Relaxed structures from a DFT study of Ru on Ta's site in Ta3N5 (Cmcm)

They can include metastable forms and reference structures, such as a clean host or a free molecule. Learned potentials proposed many of the starting structures, and made any amorphous part.

A periodic cell (N50RuTa29, charge +3, atomic moments summing to 1.8 μB), relaxed in r2SCAN:
80
Lattice="0 -10.2616 0 0 0 10.2984 -9.6807 -5.1308 0" pbc="T T T"
Ta -7.737 -11.62 0.603
Ta -3.879 -11.632 0.599
Ta -9.621 -6.474 0.611
Ta -5.753 -6.483 0.607
N -7.7 -7.097 0.747
Ta -1.923 -6.509 0.67
N -1.906 -1.963 0.735
N -9.666 -12.236 0.756
N -5.811 -12.237 0.755
N -3.845 -7.109 0.773
N -9.671 -14.907 1.208
N -7.689 -9.767 1.207
N -3.846 -9.785 1.214
N -5.844 -4.649 1.216
N -1.985 -4.633 1.23
Ta -7.645 -8.26 2.548
N -9.648 -7.516 2.538
Ta -1.993 -3.081 2.533
Ta -9.658 -13.399 2.608
N -7.76 -12.679 2.581
Ta -3.82 -8.291 2.605
N -5.738 -7.599 2.59
N -1.908 -7.538 2.558
Ta -5.837 -3.119 2.562
N -3.885 -2.441 2.559
N -7.782 -9.752 3.923
N -3.767 -9.801 3.945
N -5.712 -4.666 3.905
N -1.837 -4.577 3.889
N -9.593 -14.926 3.962
Ta -9.631 -6.57 4.268
N -5.828 -12.249 4.371
N -7.685 -7.07 4.354
N -0.031 -7.123 4.427
Ta -1.884 -6.373 4.41
N -1.939 -1.982 4.38
Ta -3.897 -11.653 4.518
Ta -7.755 -11.612 4.524
N -3.766 -7.186 4.493
Ta -5.736 -6.494 4.511
Ru -9.531 -14.016 5.771
Ta -4.034 -8.938 5.819
Ta -7.805 -8.846 5.761
Ta -5.782 -3.777 5.763
Ta -1.913 -3.687 5.795
N -7.696 -13.396 5.893
N -5.859 -8.356 5.912
N -9.67 -7.981 5.91
N -3.835 -3.186 5.895
N -1.822 -9.482 6.224
N -1.885 -5.655 6.292
N -5.799 -5.64 6.346
N -4.155 -10.813 6.361
N -7.834 -10.702 6.362
N -1.012 -10.301 6.575
N -3.757 -7.818 7.576
N -5.807 -12.995 7.708
Ta -3.91 -12.283 7.714
Ta -7.755 -12.246 7.693
N -7.721 -7.77 7.738
N -0.02 -7.749 7.69
Ta -5.77 -7.125 7.734
N -1.946 -2.741 7.734
Ta -1.871 -6.959 7.818
Ta -0.004 -2.043 7.884
N -9.616 -5.578 9.016
N -7.706 -10.726 9.06
N -3.796 -10.747 9.065
N -5.75 -5.616 9.064
N -1.882 -5.568 9.101
N -7.745 -13.394 9.508
N -9.656 -8.288 9.508
N -5.735 -8.299 9.493
N -1.913 -8.251 9.551
N -3.886 -3.163 9.552
Ta -9.665 -13.962 9.686
Ta -7.661 -8.886 9.656
Ta -3.809 -8.898 9.69
Ta -5.827 -3.752 9.671
Ta -1.982 -3.704 9.722

A periodic cell (N50RuTa29, charge +2, atomic moments summing to 0.9 μB), relaxed in r2SCAN:
80
Lattice="0 -10.2616 0 0 0 10.2984 -9.6807 -5.1308 0" pbc="T T T"
Ta -7.715 -11.636 0.616
Ta -3.866 -11.633 0.607
Ta -9.673 -6.484 0.627
Ta -5.794 -6.5 0.603
Ta -1.95 -6.5 0.616
N -9.677 -12.219 0.745
N -5.797 -12.239 0.759
N -7.742 -7.106 0.763
N -3.872 -7.11 0.755
N -1.925 -1.974 0.762
N -7.715 -9.775 1.22
N -3.851 -9.785 1.215
N -5.817 -4.654 1.215
N -1.958 -4.643 1.219
N -9.666 -14.91 1.256
Ta -0.001 -8.192 2.507
N -7.739 -12.69 2.559
Ta -3.863 -8.263 2.575
Ta -7.71 -8.248 2.559
N -5.789 -7.577 2.579
N -9.679 -7.539 2.6
N -1.936 -7.547 2.558
Ta -5.822 -3.135 2.57
Ta -1.975 -3.123 2.566
N -3.884 -2.448 2.581
N -7.748 -9.773 3.925
N -3.864 -9.798 3.919
N -5.798 -4.67 3.918
N -1.91 -4.644 3.924
N -0.019 -9.764 3.973
N -9.673 -12.237 4.345
N -5.84 -12.27 4.42
N -7.726 -7.105 4.391
N -3.835 -7.138 4.42
N -1.95 -1.97 4.395
Ta -7.769 -11.613 4.516
Ta -3.897 -11.64 4.525
Ta -9.673 -6.608 4.462
Ta -5.77 -6.516 4.522
Ta -1.896 -6.491 4.516
Ru -9.663 -14.118 5.678
Ta -7.732 -8.889 5.776
Ta -3.856 -8.914 5.779
Ta -5.795 -3.785 5.769
Ta -1.933 -3.765 5.782
N -7.863 -13.485 5.907
N -5.787 -8.336 5.91
N -1.805 -8.347 5.896
N -9.673 -8.21 5.898
N -3.877 -3.212 5.909
N -7.772 -10.754 6.359
N -3.871 -10.768 6.366
N -5.819 -5.638 6.362
N -1.903 -5.625 6.361
N -9.661 -5.524 6.382
N -5.837 -12.978 7.677
Ta -7.76 -12.259 7.743
Ta -3.874 -12.29 7.725
N -7.732 -7.811 7.711
N -3.822 -7.847 7.676
Ta -5.768 -7.16 7.716
Ta -1.874 -7.13 7.738
N -1.933 -2.687 7.709
N -9.666 -12.944 7.781
Ta -9.659 -7.162 7.79
N -3.87 -10.755 9.066
N -7.736 -10.737 9.071
N -9.677 -5.606 9.073
N -5.789 -5.624 9.063
N -1.925 -5.607 9.068
N -9.673 -8.289 9.521
N -5.79 -8.299 9.517
N -1.931 -8.285 9.547
N -3.876 -3.167 9.522
N -7.733 -13.412 9.552
Ta -9.678 -13.997 9.656
Ta -7.723 -8.888 9.685
Ta -3.858 -8.901 9.676
Ta -5.812 -3.771 9.67
Ta -1.948 -3.759 9.68

A periodic cell (N100RuTa59, charge -1, atomic moments summing to 1.8 μB), relaxed in r2SCAN:
160
Lattice="5.8084 -5.1308 10.2984 5.8084 -5.1308 -10.2984 13.553 5.1308 0" pbc="T T T"
Ta 15.492 -1.363 -9.677
N 13.557 -1.967 -9.535
N 5.809 -4.635 -9.07
Ta 9.682 -3.106 -7.724
Ta 13.556 -3.109 -7.724
N 11.622 -2.428 -7.725
N 15.495 -2.425 -7.719
N 5.817 -4.611 -6.422
N 9.68 -4.649 -6.38
N 13.556 -4.647 -6.375
N 15.49 0.481 -6.375
N 9.69 -1.975 -5.91
N 13.556 -1.972 -5.909
N 17.436 -1.953 -5.898
N 21.288 -1.954 -5.9
Ta 9.676 -6.498 -5.769
Ta 7.745 -1.38 -5.752
Ta 11.619 -1.372 -5.762
Ta 15.496 -1.369 -5.765
Ta 19.363 -1.286 -5.697
Ru 5.793 -3.722 -4.593
Ta 9.673 -3.769 -4.531
Ta 13.555 -3.76 -4.531
Ta 17.435 -3.756 -4.525
Ta 15.493 1.361 -4.529
N 3.878 -3.185 -4.397
N 7.742 -3.176 -4.401
N 11.622 -3.16 -4.387
N 15.492 -3.161 -4.386
N 19.364 -3.177 -4.383
N 13.55 1.97 -4.385
N 9.684 -5.618 -3.926
N 13.554 -5.613 -3.924
N 7.766 -0.481 -3.915
N 11.617 -0.483 -3.919
N 15.485 -0.487 -3.92
N 19.383 -0.477 -3.883
N 11.619 -7.83 -2.574
Ta 9.682 -7.15 -2.574
Ta 13.558 -7.148 -2.573
N 9.683 -2.712 -2.578
N 13.554 -2.705 -2.571
N 17.424 -2.698 -2.569
N 21.301 -2.702 -2.569
Ta 3.897 -2.031 -2.588
Ta 7.728 -2.036 -2.595
Ta 11.617 -2.024 -2.574
Ta 15.495 -2.02 -2.57
Ta 19.367 -1.981 -2.589
N 11.618 2.431 -2.57
N 15.488 2.42 -2.576
Ta 13.563 3.11 -2.569
N 5.808 -2.666 -2.543
N 9.68 -5.61 -1.228
N 13.563 -5.609 -1.228
N 17.433 -5.61 -1.225
N 21.299 -5.61 -1.222
N 3.875 -0.483 -1.225
N 7.747 -0.485 -1.225
N 11.62 -0.482 -1.223
N 15.492 -0.482 -1.221
N 19.353 -0.474 -1.197
N 9.679 -8.288 -0.757
N 13.556 -8.289 -0.76
N 3.867 -3.158 -0.754
N 7.75 -3.159 -0.754
N 11.62 -3.158 -0.757
N 15.493 -3.159 -0.755
N 19.362 -3.154 -0.751
N 9.683 1.972 -0.757
N 13.553 1.975 -0.755
Ta 11.616 -8.889 -0.615
Ta 5.808 -3.753 -0.633
Ta 9.681 -3.759 -0.62
Ta 13.557 -3.759 -0.616
Ta 17.435 -3.755 -0.618
Ta 21.289 -3.754 -0.617
Ta 7.747 1.362 -0.62
Ta 11.619 1.37 -0.613
Ta 15.488 1.372 -0.615
Ta 9.683 -6.495 0.616
Ta 13.558 -6.495 0.617
Ta 17.43 -6.496 0.618
Ta 3.873 -1.366 0.616
Ta 7.746 -1.367 0.613
Ta 11.62 -1.363 0.622
Ta 15.489 -1.362 0.624
Ta 19.361 -1.361 0.631
Ta 13.554 3.772 0.631
N 11.62 -7.086 0.743
N 15.495 -7.097 0.759
N 5.809 -1.959 0.766
N 9.684 -1.967 0.764
N 13.554 -1.969 0.766
N 17.423 -1.966 0.769
N 21.298 -1.965 0.765
N 11.618 3.166 0.764
N 15.489 3.165 0.764
N 5.81 -4.642 1.237
N 9.68 -4.644 1.227
N 13.555 -4.645 1.228
N 17.427 -4.646 1.229
N 21.298 -4.644 1.23
N 3.869 0.487 1.225
N 7.747 0.485 1.227
N 11.622 0.487 1.23
N 15.482 0.487 1.23
Ta 11.617 -8.212 2.582
N 9.677 -7.541 2.574
N 13.562 -7.539 2.573
Ta 5.803 -3.108 2.573
Ta 9.678 -3.111 2.577
Ta 13.551 -3.114 2.582
Ta 17.423 -3.111 2.579
Ta 21.294 -3.106 2.578
N 3.87 -2.426 2.578
N 7.747 -2.428 2.577
N 11.619 -2.429 2.578
N 15.489 -2.429 2.58
N 19.361 -2.432 2.584
Ta 11.629 2.03 2.585
Ta 15.473 2.031 2.584
N 13.553 2.7 2.57
N 5.809 -4.648 3.928
N 9.676 -4.647 3.928
N 13.562 -4.647 3.932
N 17.424 -4.648 3.928
N 11.621 0.489 3.928
N 15.487 0.489 3.927
N 11.619 -7.049 4.389
N 5.81 -1.969 4.392
N 9.682 -1.969 4.392
N 13.553 -1.964 4.392
N 17.424 -1.967 4.392
N 21.294 -1.976 4.395
Ta 9.686 -6.504 4.539
Ta 7.744 -1.368 4.532
Ta 11.617 -1.363 4.536
Ta 15.49 -1.362 4.536
Ta 19.363 -1.369 4.539
Ta 5.808 -3.761 5.768
Ta 9.681 -3.765 5.768
Ta 13.558 -3.765 5.768
Ta 17.428 -3.762 5.771
Ta 15.484 1.375 5.772
N 3.874 -3.162 5.91
N 7.747 -3.16 5.912
N 11.62 -3.165 5.913
N 15.492 -3.158 5.914
N 9.669 -5.616 6.379
N 11.618 -0.483 6.377
N 15.493 -0.481 6.378
N 19.366 -0.482 6.381
N 9.683 -2.7 7.725
N 13.556 -2.698 7.727
Ta 11.623 -2.017 7.726
Ta 15.495 -2.016 7.728
N 19.366 -0.479 9.077
N 11.62 -3.16 9.539
Ta 9.683 -3.766 9.679

A periodic cell (N100RuTa59, charge +1, atomic moments summing to 1.7 μB), relaxed in r2SCAN:
160
Lattice="5.8084 -5.1308 10.2984 5.8084 -5.1308 -10.2984 13.553 5.1308 0" pbc="T T T"
Ta 15.493 -1.368 -9.678
N 13.556 -1.965 -9.531
N 5.81 -4.64 -9.05
Ta 9.672 -3.109 -7.719
Ta 13.543 -3.111 -7.719
N 11.61 -2.425 -7.717
N 15.487 -2.432 -7.719
N 9.672 -4.649 -6.372
N 13.55 -4.643 -6.371
N 15.495 0.483 -6.372
N 5.811 -4.62 -6.34
N 9.662 -1.98 -5.892
N 13.541 -1.967 -5.903
N 17.418 -1.953 -5.905
N 21.305 -1.956 -5.905
Ta 9.69 -6.5 -5.764
Ta 7.723 -1.36 -5.769
Ta 11.599 -1.367 -5.764
Ta 15.476 -1.368 -5.764
Ta 19.361 -1.403 -5.832
Ru 5.809 -3.838 -4.54
Ta 9.663 -3.764 -4.527
Ta 13.549 -3.762 -4.527
Ta 17.428 -3.75 -4.523
Ta 15.51 1.367 -4.526
N 3.957 -3.179 -4.401
N 7.664 -3.177 -4.398
N 11.603 -3.176 -4.388
N 15.492 -3.16 -4.383
N 19.364 -3.089 -4.389
N 13.57 1.953 -4.387
N 9.681 -5.613 -3.921
N 13.558 -5.611 -3.918
N 7.745 -0.486 -3.924
N 11.61 -0.485 -3.922
N 15.495 -0.481 -3.92
N 19.361 -0.407 -3.912
N 11.623 -7.832 -2.567
Ta 9.691 -7.148 -2.567
Ta 13.563 -7.145 -2.57
N 5.811 -2.705 -2.552
N 9.656 -2.703 -2.595
N 13.544 -2.691 -2.578
N 17.426 -2.687 -2.567
N 21.3 -2.688 -2.567
Ta 3.907 -2.007 -2.567
Ta 7.722 -2.007 -2.566
Ta 11.606 -2.017 -2.578
Ta 15.486 -2.016 -2.569
N 11.631 2.438 -2.576
N 15.519 2.427 -2.595
Ta 13.574 3.111 -2.577
Ta 19.366 -2.031 -2.507
N 9.678 -5.609 -1.224
N 13.556 -5.605 -1.224
N 17.424 -5.607 -1.22
N 21.308 -5.61 -1.22
N 3.893 -0.478 -1.22
N 7.734 -0.476 -1.219
N 11.615 -0.477 -1.225
N 15.493 -0.48 -1.22
N 19.365 -0.478 -1.228
N 9.686 -8.291 -0.756
N 13.559 -8.286 -0.756
N 11.606 -3.152 -0.766
N 15.483 -3.158 -0.759
N 19.362 -3.161 -0.763
N 9.689 1.975 -0.76
N 13.566 1.981 -0.764
N 3.875 -3.153 -0.749
N 7.744 -3.152 -0.749
Ta 11.627 -8.885 -0.611
Ta 5.81 -3.75 -0.618
Ta 9.673 -3.756 -0.616
Ta 13.544 -3.754 -0.617
Ta 17.411 -3.763 -0.607
Ta 21.314 -3.765 -0.607
Ta 7.749 1.376 -0.614
Ta 11.625 1.374 -0.621
Ta 15.499 1.372 -0.616
Ta 9.675 -6.488 0.62
Ta 13.561 -6.488 0.618
Ta 17.428 -6.496 0.623
Ta 3.875 -1.363 0.625
Ta 7.745 -1.364 0.626
Ta 11.615 -1.362 0.619
Ta 15.488 -1.365 0.623
Ta 19.361 -1.362 0.64
Ta 13.558 3.776 0.61
N 11.618 -7.09 0.756
N 15.493 -7.097 0.763
N 5.809 -1.972 0.769
N 9.681 -1.964 0.765
N 13.551 -1.964 0.761
N 17.426 -1.967 0.766
N 21.296 -1.969 0.762
N 11.626 3.166 0.766
N 15.49 3.167 0.77
N 5.81 -4.648 1.233
N 9.676 -4.639 1.227
N 13.548 -4.638 1.226
N 17.424 -4.642 1.231
N 21.301 -4.645 1.23
N 3.871 0.489 1.23
N 7.743 0.489 1.229
N 11.621 0.491 1.227
N 15.492 0.488 1.23
Ta 11.615 -8.206 2.56
N 9.676 -7.544 2.569
N 13.556 -7.542 2.569
Ta 5.814 -3.115 2.581
Ta 9.682 -3.105 2.58
Ta 13.549 -3.104 2.578
Ta 17.421 -3.106 2.583
Ta 21.3 -3.109 2.583
N 3.876 -2.434 2.58
N 7.747 -2.425 2.582
N 11.618 -2.415 2.581
N 15.49 -2.419 2.582
N 19.366 -2.422 2.579
Ta 11.598 2.018 2.574
Ta 15.506 2.018 2.574
N 13.554 2.725 2.596
N 5.822 -4.65 3.932
N 9.69 -4.64 3.927
N 13.549 -4.638 3.925
N 17.413 -4.645 3.927
N 11.623 0.497 3.932
N 15.485 0.495 3.932
N 11.618 -7.092 4.37
N 5.814 -1.973 4.396
N 9.685 -1.966 4.398
N 13.556 -1.966 4.396
N 17.433 -1.967 4.398
N 21.315 -1.979 4.407
Ta 9.703 -6.493 4.529
Ta 7.749 -1.363 4.537
Ta 11.621 -1.359 4.538
Ta 15.492 -1.361 4.538
Ta 19.375 -1.37 4.538
Ta 5.815 -3.762 5.774
Ta 9.688 -3.758 5.773
Ta 13.559 -3.759 5.772
Ta 17.431 -3.762 5.771
Ta 15.491 1.379 5.775
N 3.873 -3.162 5.917
N 7.749 -3.159 5.916
N 15.495 -3.151 5.914
N 11.623 -3.149 5.915
N 9.689 -5.617 6.373
N 11.639 -0.468 6.384
N 15.479 -0.471 6.384
N 19.37 -0.487 6.381
N 9.688 -2.697 7.727
N 13.56 -2.696 7.727
Ta 11.627 -2.012 7.729
Ta 15.5 -2.014 7.727
N 19.378 -0.475 9.079
N 11.623 -3.151 9.541
Ta 9.688 -3.755 9.684

A periodic cell (N100RuTa59, charge +3, atomic moments summing to 1.8 μB), relaxed in r2SCAN:
160
Lattice="5.8084 -5.1308 10.2984 5.8084 -5.1308 -10.2984 13.553 5.1308 0" pbc="T T T"
Ta 15.487 -1.37 -9.692
N 13.548 -1.954 -9.541
N 5.798 -4.656 -9.063
Ta 9.662 -3.104 -7.703
Ta 13.518 -3.123 -7.737
N 15.467 -2.455 -7.741
N 11.594 -2.424 -7.734
N 13.55 -4.662 -6.384
N 9.705 -4.643 -6.373
N 15.545 0.466 -6.355
N 5.874 -4.655 -6.324
Ta 19.364 -1.437 -6.029
N 5.757 -1.996 -5.866
N 9.659 -1.956 -5.909
N 13.521 -1.99 -5.937
N 17.397 -1.937 -5.94
N 21.319 -1.932 -5.946
Ta 9.696 -6.487 -5.76
Ta 7.718 -1.354 -5.774
Ta 11.595 -1.362 -5.776
Ta 15.442 -1.393 -5.781
Ru 5.942 -3.753 -4.527
Ta 9.698 -3.76 -4.527
Ta 13.543 -3.771 -4.541
Ta 17.432 -3.689 -4.525
Ta 15.311 1.327 -4.487
N 15.494 -3.179 -4.403
N 7.769 -3.144 -4.395
N 11.618 -3.147 -4.4
N 19.355 -2.841 -4.389
N 13.492 1.921 -4.387
N 17.508 0.803 -4.089
N 9.692 -5.614 -3.928
N 13.544 -5.619 -3.927
N 7.736 -0.465 -3.935
N 11.565 -0.477 -3.934
N 15.199 -0.545 -3.938
N 18.314 -0.02 -3.735
N 15.58 2.448 -2.712
N 11.611 -7.842 -2.581
Ta 9.675 -7.144 -2.571
Ta 13.546 -7.144 -2.577
N 9.678 -2.686 -2.586
N 13.535 -2.741 -2.577
N 17.386 -2.733 -2.552
N 21.28 -2.665 -2.551
N 5.764 -2.627 -2.609
Ta 7.723 -1.99 -2.593
Ta 11.604 -2.006 -2.585
Ta 15.435 -2.029 -2.578
N 11.619 2.488 -2.584
Ta 13.558 3.135 -2.577
Ta 3.911 -1.84 -2.464
Ta 19.314 -2.061 -2.399
N 19.388 -0.464 -1.274
N 9.676 -5.605 -1.233
N 13.533 -5.612 -1.221
N 17.379 -5.6 -1.216
N 21.312 -5.592 -1.22
N 7.735 -0.461 -1.241
N 11.644 -0.463 -1.243
N 15.543 -0.485 -1.24
N 3.892 -0.439 -1.191
N 9.687 -8.287 -0.761
N 13.549 -8.28 -0.759
N 19.346 -3.174 -0.77
N 7.73 -3.144 -0.791
N 11.601 -3.139 -0.764
N 9.683 1.986 -0.78
N 13.592 1.981 -0.809
N 15.458 -3.152 -0.734
N 3.873 -3.136 -0.743
Ta 11.628 -8.868 -0.604
Ta 13.521 -3.762 -0.616
Ta 17.361 -3.77 -0.598
Ta 21.335 -3.754 -0.599
Ta 5.811 -3.725 -0.627
Ta 9.67 -3.744 -0.64
Ta 7.739 1.393 -0.635
Ta 11.624 1.389 -0.647
Ta 15.522 1.355 -0.623
Ta 9.677 -6.474 0.605
Ta 13.527 -6.481 0.626
Ta 17.423 -6.489 0.632
Ta 11.622 -1.353 0.6
Ta 15.491 -1.378 0.618
Ta 7.739 -1.345 0.595
Ta 13.558 3.774 0.57
N 9.674 -1.948 0.735
Ta 3.871 -1.364 0.675
Ta 19.374 -1.364 0.663
N 11.627 3.17 0.749
N 11.604 -7.106 0.761
N 15.471 -7.101 0.764
N 5.811 -1.979 0.75
N 13.552 -1.952 0.76
N 17.437 -1.964 0.77
N 21.299 -1.972 0.76
N 15.49 3.173 0.769
N 5.82 -4.643 1.197
N 9.673 -4.623 1.212
N 13.519 -4.635 1.231
N 17.412 -4.639 1.241
N 21.298 -4.649 1.236
N 3.858 0.494 1.239
N 7.719 0.493 1.208
N 11.601 0.5 1.201
N 15.505 0.493 1.204
Ta 9.688 -3.063 2.533
Ta 11.619 -8.266 2.598
N 9.678 -7.551 2.558
N 13.527 -7.548 2.588
Ta 5.845 -3.117 2.574
Ta 13.535 -3.088 2.574
Ta 17.412 -3.091 2.588
Ta 21.32 -3.144 2.597
N 3.895 -2.445 2.559
N 7.749 -2.406 2.567
N 11.613 -2.387 2.567
N 15.486 -2.409 2.58
N 19.391 -2.411 2.585
Ta 11.553 2.001 2.55
Ta 15.542 2.006 2.556
N 13.553 2.709 2.557
N 5.863 -4.66 3.909
N 9.685 -4.602 3.882
N 13.515 -4.633 3.921
N 17.396 -4.63 3.925
N 11.614 0.511 3.926
N 15.465 0.526 3.932
Ta 9.691 -6.405 4.381
N 5.812 -1.997 4.39
N 9.684 -2.007 4.419
N 13.544 -1.946 4.385
N 17.432 -1.93 4.394
N 21.364 -2.053 4.492
Ta 7.749 -1.373 4.531
Ta 19.38 -1.363 4.518
Ta 11.622 -1.332 4.545
Ta 15.476 -1.326 4.538
Ta 5.808 -3.758 5.774
Ta 17.354 -3.763 5.763
Ta 9.68 -3.75 5.794
Ta 13.533 -3.744 5.763
Ta 15.468 1.443 5.778
N 3.851 -3.165 5.912
N 7.743 -3.18 5.916
N 11.607 -3.145 5.919
N 15.463 -3.112 5.908
N 9.688 -5.706 6.28
N 19.359 -0.494 6.353
N 11.681 -0.431 6.376
N 15.412 -0.419 6.375
N 9.676 -2.711 7.718
N 13.543 -2.667 7.725
Ta 11.62 -1.983 7.719
Ta 15.479 -1.973 7.718
N 19.391 -0.466 9.055
N 11.612 -3.133 9.536
Ta 9.683 -3.683 9.729

A periodic cell (N100RuTa59, charge -2, atomic moments summing to 0.9 μB), relaxed in r2SCAN:
160
Lattice="5.8084 -5.1308 10.2984 5.8084 -5.1308 -10.2984 13.553 5.1308 0" pbc="T T T"
Ta 15.491 -1.361 -9.678
N 13.557 -1.967 -9.54
N 5.81 -4.631 -9.091
Ta 9.688 -3.106 -7.726
Ta 13.562 -3.107 -7.727
N 11.627 -2.427 -7.731
N 15.496 -2.421 -7.721
N 5.805 -4.63 -6.485
N 9.683 -4.646 -6.382
N 13.554 -4.647 -6.378
N 15.492 0.484 -6.378
N 9.7 -1.971 -5.922
N 13.559 -1.972 -5.912
N 17.439 -1.949 -5.897
N 21.282 -1.944 -5.898
Ta 9.67 -6.491 -5.77
Ta 11.621 -1.373 -5.762
Ta 15.5 -1.361 -5.766
Ta 7.744 -1.393 -5.749
Ta 19.361 -1.253 -5.667
Ru 5.809 -3.729 -4.658
Ta 9.668 -3.758 -4.529
Ta 13.555 -3.757 -4.534
Ta 17.436 -3.754 -4.527
Ta 15.506 1.373 -4.526
N 3.856 -3.16 -4.399
N 7.764 -3.157 -4.402
N 11.626 -3.152 -4.388
N 15.49 -3.159 -4.387
N 19.36 -3.192 -4.379
N 13.547 1.977 -4.388
N 9.681 -5.612 -3.927
N 13.554 -5.612 -3.926
N 7.755 -0.484 -3.91
N 11.622 -0.48 -3.918
N 15.488 -0.483 -3.923
N 19.364 -0.477 -3.861
N 11.618 -7.823 -2.579
Ta 9.679 -7.143 -2.579
Ta 13.557 -7.148 -2.576
N 9.691 -2.71 -2.57
N 13.556 -2.706 -2.57
N 17.419 -2.7 -2.569
N 21.301 -2.698 -2.571
Ta 3.903 -2.051 -2.608
Ta 7.722 -2.05 -2.61
Ta 11.616 -2.024 -2.575
Ta 15.494 -2.014 -2.574
Ta 19.363 -1.975 -2.603
N 11.614 2.427 -2.57
N 15.481 2.422 -2.57
Ta 13.56 3.109 -2.572
N 5.811 -2.683 -2.542
N 9.68 -5.608 -1.229
N 13.562 -5.609 -1.229
N 17.433 -5.61 -1.227
N 21.299 -5.609 -1.225
N 3.872 -0.488 -1.229
N 7.75 -0.488 -1.228
N 11.618 -0.482 -1.221
N 15.485 -0.479 -1.222
N 19.358 -0.481 -1.194
N 9.678 -8.286 -0.762
N 13.557 -8.29 -0.765
N 3.868 -3.163 -0.757
N 7.751 -3.163 -0.756
N 11.622 -3.158 -0.753
N 15.491 -3.155 -0.755
N 9.682 1.972 -0.759
N 13.55 1.973 -0.755
N 19.359 -3.159 -0.747
Ta 11.615 -8.892 -0.619
Ta 5.809 -3.758 -0.642
Ta 9.681 -3.758 -0.62
Ta 13.558 -3.758 -0.617
Ta 17.436 -3.753 -0.622
Ta 21.285 -3.75 -0.622
Ta 7.748 1.357 -0.624
Ta 11.619 1.371 -0.612
Ta 15.489 1.377 -0.615
Ta 9.683 -6.499 0.617
Ta 13.555 -6.5 0.617
Ta 17.429 -6.497 0.615
Ta 3.872 -1.368 0.607
Ta 7.745 -1.37 0.605
Ta 11.616 -1.364 0.624
Ta 15.486 -1.358 0.622
Ta 19.358 -1.356 0.631
Ta 13.552 3.776 0.631
N 11.619 -7.084 0.739
N 15.496 -7.098 0.755
N 5.809 -1.964 0.76
N 9.682 -1.969 0.767
N 13.552 -1.968 0.768
N 17.42 -1.966 0.766
N 21.294 -1.965 0.762
N 11.616 3.168 0.761
N 15.488 3.167 0.761
N 5.805 -4.64 1.24
N 9.683 -4.647 1.227
N 13.555 -4.648 1.227
N 17.423 -4.647 1.227
N 21.294 -4.643 1.226
N 3.875 0.485 1.222
N 7.751 0.483 1.225
N 11.618 0.487 1.231
N 15.483 0.49 1.231
Ta 11.616 -8.209 2.594
N 9.672 -7.545 2.571
N 13.567 -7.543 2.57
Ta 5.798 -3.107 2.571
Ta 9.672 -3.12 2.583
Ta 13.552 -3.121 2.584
Ta 17.419 -3.114 2.576
Ta 21.292 -3.107 2.577
N 3.867 -2.423 2.58
N 7.744 -2.43 2.577
N 11.616 -2.438 2.579
N 15.485 -2.428 2.578
N 19.353 -2.436 2.578
Ta 11.639 2.035 2.588
Ta 15.464 2.037 2.587
N 13.552 2.689 2.561
N 9.648 -4.651 3.934
N 5.802 -4.645 3.928
N 13.585 -4.65 3.935
N 17.427 -4.648 3.927
N 11.614 0.49 3.926
N 15.488 0.493 3.927
N 11.619 -7.007 4.356
N 5.808 -1.965 4.393
N 9.681 -1.966 4.39
N 13.551 -1.962 4.391
N 17.419 -1.966 4.387
N 21.282 -1.969 4.38
Ta 7.74 -1.367 4.53
Ta 11.614 -1.362 4.534
Ta 15.487 -1.359 4.535
Ta 19.359 -1.369 4.538
Ta 9.685 -6.523 4.551
Ta 5.806 -3.76 5.765
Ta 9.68 -3.771 5.763
Ta 13.56 -3.771 5.763
Ta 17.431 -3.76 5.768
Ta 15.479 1.379 5.772
N 3.872 -3.16 5.909
N 7.746 -3.161 5.912
N 11.62 -3.167 5.91
N 15.49 -3.156 5.912
N 9.682 -5.616 6.389
N 11.611 -0.484 6.374
N 15.497 -0.48 6.376
N 19.362 -0.479 6.379
N 9.684 -2.695 7.723
N 13.556 -2.696 7.725
Ta 11.622 -2.018 7.723
Ta 15.494 -2.015 7.727
N 19.359 -0.482 9.068
N 11.621 -3.163 9.535
Ta 9.683 -3.774 9.673
